Sr3O2Se (I4/mmm)

Sr3O2Se was modelled from Ba3O2S (I4/mmm; itself made from BaO by substitution) by replacing S by Se, then replacing Ba by Sr.

How was it computed?
Structure relaxed by PBEsol in the program GPAW. Also run on that structure: the hybrid HSE06@PBE (GPAW). Relaxed separately: the machine-learned potential MACE-MPA-0.

Computing times, on virtual CPUs of a shared server
Method | k-points | One run
PBEsol (GPAW) | 6×6×6 | 4.7 min on 2 CPUs
HSE06@PBE (GPAW) | 3×3×3 | 4.2 min on 2 CPUs
MACE-MPA-0 | n/a | under 1 s on 1 CPU
One run is the wall time to compute the 6-atom cell from scratch, at fixed geometry with those k-points, plus any analysis of its bands, orbitals and charges, which differs between methods.

A machine-learned potential finds that this structure, once disturbed, distorts and gains at least 72 meV per atom.

Where are the atoms?
data_Sr3O2Se
_symmetry_space_group_name_H-M 'I4/mmm'
_symmetry_Int_Tables_number 139
_cell_length_a 4.011
_cell_length_b 4.011
_cell_length_c 16.433
_cell_angle_alpha 90
_cell_angle_beta 90
_cell_angle_gamma 90
loop_
_atom_site_label
_atom_site_fract_x
_atom_site_fract_y
_atom_site_fract_z
O1 0 0 0.1737
Se1 0 0 0.5
Sr1 0 0 0.3199
Sr2 0 0 0

What is known of its stability?
At 0 K, PBEsol in the program VASP finds it unstable, with imaginary vibration at the zone centre (down to 104i cm⁻¹).

What does the calculation predict?
Property | PBEsol | HSE06@PBE | MACE-MPA-0
Band gap (eV) | 2.18 | 3.36 | n/a
Formation energy (eV/atom) | −2.277 | n/a | −2.335
Volume per atom (Å³) | 22.03 | n/a | 23.23
Highest TO phonon at Γ (cm⁻¹) | n/a | n/a | 341

In PBEsol the gap is indirect; the valence edge is mainly Se p; the conduction edge is mainly Sr d.